Tetragonal Sb2PBi from first principles

This crystal was built from In2PBi (I-42d) by replacing In by Sb.

We optimised the atoms and lattice with plane-wave r2SCAN in VASP, keeping the symmetry. For comparison we relaxed it with PBEsol (GPAW) and the machine-learned potential PET-OMAD-S.

Computing times, on virtual CPUs of a shared Intel Xeon server
Method | k-points | One run
r2SCAN (VASP) | 8×8×8 | not given
r2SCAN (GPAW) | 8×8×8 | 6.6 min on 8 CPUs
PBEsol (GPAW) | 8×8×8 | 2.1 min on 6 CPUs
SCAN+rVV10 (VASP) | 8×8×8 | not given
HSE06 (VASP) | 4×4×4 | not given
PET-OMAD-S | n/a | under 1 s on 1 CPU
One run is the wall time to compute the 8-atom cell from scratch, at fixed geometry with those k-points, plus any analysis of its bands, orbitals and charges, which differs between methods.

The cell's proportions changed by 162% as it relaxed. A machine-learned potential finds that this structure, once disturbed, distorts and gains at least 122 meV per atom. The formation energy's elemental references include orthorhombic P. The density of states is a broadened average over interpolated bands, and can be 20% or more from the value at the Fermi level itself.

data_Sb2PBi
_symmetry_space_group_name_H-M 'I-42d'
_symmetry_Int_Tables_number 122
_cell_length_a 8.267
_cell_length_b 8.267
_cell_length_c 6.222
_cell_angle_alpha 90
_cell_angle_beta 90
_cell_angle_gamma 90
loop_
_atom_site_label
_atom_site_fract_x
_atom_site_fract_y
_atom_site_fract_z
P1 0 0 0.5
Sb1 0.25 0.2175 0.375
Bi1 0 0 0

At 0 K, PET-OMAD-S finds it unstable, with imaginary vibration at the zone centre (down to 31i cm⁻¹). In r2SCAN it is unstable against its elements.

Method | Formation energy (eV/atom) | Volume per atom (Å³) | Density of states at E_F (states/eV per atom)
r2SCAN | 0.304 | 26.58 | 0.57
PBEsol | 0.189 | 25.64 | 0.57
PET-OMAD-S | 0.193 | 25.68 | n/a

It has no band gap in r2SCAN, and the states at the Fermi level are mainly Sb p and Bi p. With 10×10×10 k-points in place of 8×8×8, r2SCAN gives a density of states at E_F of 0.52 states/eV per atom.